Relaxed structures: Ga3AlSe4

In Ga3AlSe4, one Se atom in 24 (site 5 of 8) was replaced by As, I or Bi. All runs used one cell of 48 atoms, in which the atoms and the lattice relaxed.

Ga3AlSe4 (P3m1), relaxed in r2SCAN+D3(BJ):
{"group": "P3m1", "cell": {"a": 3.751, "c": 32.321}, "sites": [["Al", "1a", 0, 0, 0.7117], ["Al", "1c", "2/3", "1/3", 0.963], ["Ga", "1a", 0, 0, 0.7885], ["Ga", "1b", "1/3", "2/3", 0.2134], ["Ga", "1b", "1/3", "2/3", 0.2886], ["Ga", "1c", "2/3", "1/3", 0.0398], ["Ga", "1c", "2/3", "1/3", 0.4628], ["Ga", "1c", "2/3", "1/3", 0.538], ["Se", "1a", 0, 0, 0.076], ["Se", "1a", 0, 0, 0.9282], ["Se", "1b", "1/3", "2/3", 0.4272], ["Se", "1b", "1/3", "2/3", 0.5739], ["Se", "1c", "2/3", "1/3", 0.1778], ["Se", "1c", "2/3", "1/3", 0.3245], ["Se", "1c", "2/3", "1/3", 0.6769], ["Se", "1c", "2/3", "1/3", 0.8247]]}

Ga3AlSe4 (P3m1), relaxed in rVV10:
{"group": "P3m1", "cell": {"a": 3.835, "c": 32.231}, "sites": [["Al", "1a", 0, 0, 0.7111], ["Al", "1c", "2/3", "1/3", 0.9624], ["Ga", "1a", 0, 0, 0.7891], ["Ga", "1b", "1/3", "2/3", 0.2122], ["Ga", "1b", "1/3", "2/3", 0.289], ["Ga", "1c", "2/3", "1/3", 0.0404], ["Ga", "1c", "2/3", "1/3", 0.4621], ["Ga", "1c", "2/3", "1/3", 0.539], ["Se", "1a", 0, 0, 0.0775], ["Se", "1a", 0, 0, 0.9272], ["Se", "1b", "1/3", "2/3", 0.4255], ["Se", "1b", "1/3", "2/3", 0.5759], ["Se", "1c", "2/3", "1/3", 0.1756], ["Se", "1c", "2/3", "1/3", 0.3259], ["Se", "1c", "2/3", "1/3", 0.6758], ["Se", "1c", "2/3", "1/3", 0.8262]]}

As substituting for Se (site 5 of 8) in Ga3AlSe4 (P3m1), 1 in 24, spin-polarized, relaxed in r2SCAN+D3(BJ):
{"group": "P31m", "cell": {"a": 6.523, "c": 31.838}, "sites": [["Al", "1a", 0, 0, 0.9656], ["Al", "2b", "1/3", "2/3", 0.9659], ["Al", "3c", 0, 0.6667, 0.7118], ["As", "1a", 0, 0, 0.1751], ["Ga", "1a", 0, 0, 0.0435], ["Ga", "1a", 0, 0, 0.4602], ["Ga", "1a", 0, 0, 0.5366], ["Ga", "2b", "1/3", "2/3", 0.0439], ["Ga", "2b", "1/3", "2/3", 0.4603], ["Ga", "2b", "1/3", "2/3", 0.5366], ["Ga", "3c", 0, 0.3247, 0.2098], ["Ga", "3c", 0, 0.3336, 0.2866], ["Ga", "3c", 0, 0.6667, 0.7897], ["Se", "1a", 0, 0, 0.3228], ["Se", "1a", 0, 0, 0.6767], ["Se", "1a", 0, 0, 0.8263], ["Se", "2b", "1/3", "2/3", 0.1777], ["Se", "2b", "1/3", "2/3", 0.3229], ["Se", "2b", "1/3", "2/3", 0.6767], ["Se", "2b", "1/3", "2/3", 0.8262], ["Se", "3c", 0, 0.3333, 0.5728], ["Se", "3c", 0, 0.3334, 0.4244], ["Se", "3c", 0, 0.6663, 0.9307], ["Se", "3c", 0, 0.6677, 0.08]]}

As substituting for Se (site 5 of 8) in Ga3AlSe4 (P3m1), 1 in 24, spin-polarized, relaxed in rVV10:
{"group": "P31m", "cell": {"a": 6.668, "c": 31.841}, "sites": [["Al", "1a", 0, 0, 0.9642], ["Al", "2b", "1/3", "2/3", 0.9645], ["Al", "3c", 0, 0.6667, 0.711], ["As", "1a", 0, 0, 0.1728], ["Ga", "1a", 0, 0, 0.043], ["Ga", "1a", 0, 0, 0.4601], ["Ga", "1a", 0, 0, 0.5379], ["Ga", "2b", "1/3", "2/3", 0.0435], ["Ga", "2b", "1/3", "2/3", 0.4601], ["Ga", "2b", "1/3", "2/3", 0.538], ["Ga", "3c", 0, 0.3227, 0.2093], ["Ga", "3c", 0, 0.3339, 0.2877], ["Ga", "3c", 0, 0.6667, 0.79], ["Se", "1a", 0, 0, 0.3249], ["Se", "1a", 0, 0, 0.6756], ["Se", "1a", 0, 0, 0.8274], ["Se", "2b", "1/3", "2/3", 0.1766], ["Se", "2b", "1/3", "2/3", 0.3251], ["Se", "2b", "1/3", "2/3", 0.6756], ["Se", "2b", "1/3", "2/3", 0.8274], ["Se", "3c", 0, 0.3333, 0.5751], ["Se", "3c", 0, 0.3334, 0.4234], ["Se", "3c", 0, 0.6662, 0.9289], ["Se", "3c", 0, 0.6679, 0.0805]]}

I substituting for Se (site 5 of 8) in Ga3AlSe4 (P3m1), 1 in 24, relaxed in r2SCAN+D3(BJ):
{"group": "P31m", "cell": {"a": 6.516, "c": 32.345}, "sites": [["Al", "1a", 0, 0, 0.9611], ["Al", "2b", "1/3", "2/3", 0.9611], ["Al", "3c", 0, 0.6667, 0.7112], ["Ga", "1a", 0, 0, 0.0379], ["Ga", "1a", 0, 0, 0.4633], ["Ga", "1a", 0, 0, 0.5385], ["Ga", "2b", "1/3", "2/3", 0.0378], ["Ga", "2b", "1/3", "2/3", 0.4632], ["Ga", "2b", "1/3", "2/3", 0.5384], ["Ga", "3c", 0, 0.3387, 0.292], ["Ga", "3c", 0, 0.3729, 0.2173], ["Ga", "3c", 0, 0.6667, 0.7879], ["I", "1a", 0, 0, 0.175], ["Se", "1a", 0, 0, 0.3249], ["Se", "1a", 0, 0, 0.6766], ["Se", "1a", 0, 0, 0.824], ["Se", "2b", "1/3", "2/3", 0.1763], ["Se", "2b", "1/3", "2/3", 0.3282], ["Se", "2b", "1/3", "2/3", 0.6766], ["Se", "2b", "1/3", "2/3", 0.824], ["Se", "3c", 0, 0.333, 0.4276], ["Se", "3c", 0, 0.3335, 0.5741], ["Se", "3c", 0, 0.6662, 0.0741], ["Se", "3c", 0, 0.6667, 0.9267]]}

I substituting for Se (site 5 of 8) in Ga3AlSe4 (P3m1), 1 in 24, relaxed in rVV10:
{"group": "P31m", "cell": {"a": 6.68, "c": 32.243}, "sites": [["Al", "1a", 0, 0, 0.9602], ["Al", "2b", "1/3", "2/3", 0.9601], ["Al", "3c", 0, 0.6667, 0.7104], ["Ga", "1a", 0, 0, 0.0382], ["Ga", "1a", 0, 0, 0.4629], ["Ga", "1a", 0, 0, 0.5399], ["Ga", "2b", "1/3", "2/3", 0.0381], ["Ga", "2b", "1/3", "2/3", 0.4628], ["Ga", "2b", "1/3", "2/3", 0.5398], ["Ga", "3c", 0, 0.3387, 0.2929], ["Ga", "3c", 0, 0.3738, 0.2157], ["Ga", "3c", 0, 0.6667, 0.7884], ["I", "1a", 0, 0, 0.1736], ["Se", "1a", 0, 0, 0.3264], ["Se", "1a", 0, 0, 0.6755], ["Se", "1a", 0, 0, 0.8253], ["Se", "2b", "1/3", "2/3", 0.1737], ["Se", "2b", "1/3", "2/3", 0.3298], ["Se", "2b", "1/3", "2/3", 0.6755], ["Se", "2b", "1/3", "2/3", 0.8253], ["Se", "3c", 0, 0.333, 0.4263], ["Se", "3c", 0, 0.3335, 0.5763], ["Se", "3c", 0, 0.666, 0.0753], ["Se", "3c", 0, 0.6667, 0.9255]]}

Bi substituting for Se (site 5 of 8) in Ga3AlSe4 (P3m1), 1 in 24, relaxed in r2SCAN+D3(BJ):
{"group": "P31m", "cell": {"a": 6.541, "c": 32.168}, "sites": [["Al", "1a", 0, 0, 0.9619], ["Al", "2b", "1/3", "2/3", 0.962], ["Al", "3c", 0, 0.3333, 0.7109], ["Bi", "1a", 0, 0, 0.1683], ["Ga", "1a", 0, 0, 0.0391], ["Ga", "1a", 0, 0, 0.4624], ["Ga", "1a", 0, 0, 0.538], ["Ga", "2b", "1/3", "2/3", 0.0392], ["Ga", "2b", "1/3", "2/3", 0.4625], ["Ga", "2b", "1/3", "2/3", 0.538], ["Ga", "3c", 0, 0.3333, 0.7881], ["Ga", "3c", 0, 0.6654, 0.2909], ["Ga", "3c", 0, 0.6661, 0.2152], ["Se", "1a", 0, 0, 0.3263], ["Se", "1a", 0, 0, 0.6764], ["Se", "1a", 0, 0, 0.8241], ["Se", "2b", "1/3", "2/3", 0.182], ["Se", "2b", "1/3", "2/3", 0.327], ["Se", "2b", "1/3", "2/3", 0.6764], ["Se", "2b", "1/3", "2/3", 0.8241], ["Se", "3c", 0, 0.3334, 0.9275], ["Se", "3c", 0, 0.3336, 0.0751], ["Se", "3c", 0, 0.6666, 0.4271], ["Se", "3c", 0, 0.6667, 0.5738]]}

Bi substituting for Se (site 5 of 8) in Ga3AlSe4 (P3m1), 1 in 24, relaxed in rVV10:
{"group": "P31m", "cell": {"a": 6.689, "c": 32.155}, "sites": [["Al", "1a", 0, 0, 0.9606], ["Al", "2b", "1/3", "2/3", 0.9608], ["Al", "3c", 0, 0.6667, 0.7102], ["Bi", "1a", 0, 0, 0.166], ["Ga", "1a", 0, 0, 0.0387], ["Ga", "1a", 0, 0, 0.4622], ["Ga", "1a", 0, 0, 0.5393], ["Ga", "2b", "1/3", "2/3", 0.039], ["Ga", "2b", "1/3", "2/3", 0.4622], ["Ga", "2b", "1/3", "2/3", 0.5394], ["Ga", "3c", 0, 0.3325, 0.2144], ["Ga", "3c", 0, 0.3349, 0.2918], ["Ga", "3c", 0, 0.6667, 0.7884], ["Se", "1a", 0, 0, 0.328], ["Se", "1a", 0, 0, 0.6754], ["Se", "1a", 0, 0, 0.8254], ["Se", "2b", "1/3", "2/3", 0.1805], ["Se", "2b", "1/3", "2/3", 0.3289], ["Se", "2b", "1/3", "2/3", 0.6754], ["Se", "2b", "1/3", "2/3", 0.8254], ["Se", "3c", 0, 0.3333, 0.576], ["Se", "3c", 0, 0.3334, 0.426], ["Se", "3c", 0, 0.6665, 0.9259], ["Se", "3c", 0, 0.6667, 0.0759]]}
